Relaxed structures: In3P2As

Biaxial strain was applied to In3P2As in the (001) plane. Positive strain is tensile. The atoms and the rest of the lattice relaxed, so that the only stress is the imposed one.

In3P2As (Pmm2), -2% biaxial strain in the (001) plane, relaxed in r2SCAN (VASP):
{"group": "Pmm2", "cell": {"a": 4.14, "b": 12.426, "c": 6.092}, "sites": [["As", "2g", 0, 0.1689, 0.2499], ["In", "1a", 0, 0, 0.995], ["In", "1d", 0.5, 0.5, 0.4951], ["In", "2g", 0, 0.3382, 0.9947], ["In", "2h", 0.5, 0.1677, 0.5104], ["P", "1b", 0, 0.5, 0.2499], ["P", "1c", 0.5, 0, 0.7511], ["P", "2h", 0.5, 0.3364, 0.7494]]}

In3P2As (Pmm2), -2% biaxial strain in the (001) plane, relaxed in PBEsol (VASP):
{"group": "Pmm2", "cell": {"a": 4.125, "b": 12.378, "c": 6.068}, "sites": [["As", "2g", 0, 0.1691, 0.2499], ["In", "1a", 0, 0, 0.9948], ["In", "1d", 0.5, 0.5, 0.4948], ["In", "2g", 0, 0.3385, 0.9944], ["In", "2h", 0.5, 0.1678, 0.5109], ["P", "1b", 0, 0.5, 0.2501], ["P", "1c", 0.5, 0, 0.7512], ["P", "2h", 0.5, 0.3365, 0.7493]]}

In3P2As (Pmm2), -1% biaxial strain in the (001) plane, relaxed in r2SCAN (VASP):
{"group": "Pmm2", "cell": {"a": 4.183, "b": 12.552, "c": 6.029}, "sites": [["As", "2g", 0, 0.1689, 0.2499], ["In", "1a", 0, 0, 0.9949], ["In", "1d", 0.5, 0.5, 0.4952], ["In", "2g", 0, 0.3383, 0.9947], ["In", "2h", 0.5, 0.1677, 0.5104], ["P", "1b", 0, 0.5, 0.2501], ["P", "1c", 0.5, 0, 0.751], ["P", "2h", 0.5, 0.3363, 0.7494]]}

In3P2As (Pmm2), -1% biaxial strain in the (001) plane, relaxed in PBEsol (VASP):
{"group": "Pmm2", "cell": {"a": 4.167, "b": 12.504, "c": 6.003}, "sites": [["As", "2g", 0, 0.1691, 0.2498], ["In", "1a", 0, 0, 0.9947], ["In", "1d", 0.5, 0.5, 0.495], ["In", "2g", 0, 0.3385, 0.9944], ["In", "2h", 0.5, 0.1678, 0.5109], ["P", "1b", 0, 0.5, 0.2502], ["P", "1c", 0.5, 0, 0.7511], ["P", "2h", 0.5, 0.3365, 0.7494]]}

In3P2As (Pmm2), +1% biaxial strain in the (001) plane, relaxed in r2SCAN (VASP):
{"group": "Pmm2", "cell": {"a": 4.267, "b": 12.806, "c": 5.899}, "sites": [["As", "2g", 0, 0.1689, 0.2497], ["In", "1a", 0, 0, 0.9946], ["In", "1d", 0.5, 0.5, 0.4955], ["In", "2g", 0, 0.3383, 0.9947], ["In", "2h", 0.5, 0.1678, 0.5104], ["P", "1b", 0, 0.5, 0.2503], ["P", "1c", 0.5, 0, 0.7509], ["P", "2h", 0.5, 0.3362, 0.7495]]}

In3P2As (Pmm2), +1% biaxial strain in the (001) plane, relaxed in PBEsol (VASP):
{"group": "Pmm2", "cell": {"a": 4.251, "b": 12.757, "c": 5.871}, "sites": [["As", "2g", 0, 0.1691, 0.2496], ["In", "1a", 0, 0, 0.9944], ["In", "1d", 0.5, 0.5, 0.4954], ["In", "2g", 0, 0.3386, 0.9944], ["In", "2h", 0.5, 0.1678, 0.5108], ["P", "1b", 0, 0.5, 0.2506], ["P", "1c", 0.5, 0, 0.7509], ["P", "2h", 0.5, 0.3363, 0.7495]]}

In3P2As (Pmm2), +2% biaxial strain in the (001) plane, relaxed in r2SCAN (VASP):
{"group": "Pmm2", "cell": {"a": 4.309, "b": 12.933, "c": 5.832}, "sites": [["As", "2g", 0, 0.1689, 0.2497], ["In", "1a", 0, 0, 0.9944], ["In", "1d", 0.5, 0.5, 0.4957], ["In", "2g", 0, 0.3384, 0.9947], ["In", "2h", 0.5, 0.1678, 0.5104], ["P", "1b", 0, 0.5, 0.2504], ["P", "1c", 0.5, 0, 0.7508], ["P", "2h", 0.5, 0.3361, 0.7496]]}

In3P2As (Pmm2), +2% biaxial strain in the (001) plane, relaxed in PBEsol (VASP):
{"group": "Pmm2", "cell": {"a": 4.293, "b": 12.883, "c": 5.803}, "sites": [["As", "2g", 0, 0.1691, 0.2495], ["In", "1a", 0, 0, 0.9942], ["In", "1d", 0.5, 0.5, 0.4956], ["In", "2g", 0, 0.3387, 0.9944], ["In", "2h", 0.5, 0.1678, 0.5108], ["P", "1b", 0, 0.5, 0.2508], ["P", "1c", 0.5, 0, 0.7508], ["P", "2h", 0.5, 0.3362, 0.7496]]}

In3P2As (Pmm2), +2% biaxial strain in the (001) plane, other dimensions held, relaxed in r2SCAN (VASP):
{"group": "Pmm2", "cell": {"a": 4.309, "b": 12.933, "c": 5.966}, "sites": [["As", "2g", 0, 0.1688, 0.2498], ["In", "1a", 0, 0, 0.9945], ["In", "1d", 0.5, 0.5, 0.4958], ["In", "2g", 0, 0.3383, 0.995], ["In", "2h", 0.5, 0.1678, 0.5101], ["P", "1b", 0, 0.5, 0.2501], ["P", "1c", 0.5, 0, 0.7508], ["P", "2h", 0.5, 0.3361, 0.7496]]}

In3P2As (Pmm2), +2% biaxial strain in the (001) plane, other dimensions held, relaxed in PBEsol (VASP):
{"group": "Pmm2", "cell": {"a": 4.293, "b": 12.883, "c": 5.936}, "sites": [["As", "2g", 0, 0.169, 0.2497], ["In", "1a", 0, 0, 0.9943], ["In", "1d", 0.5, 0.5, 0.4955], ["In", "2g", 0, 0.3386, 0.9945], ["In", "2h", 0.5, 0.1678, 0.5106], ["P", "1b", 0, 0.5, 0.2503], ["P", "1c", 0.5, 0, 0.7509], ["P", "2h", 0.5, 0.3363, 0.7495]]}
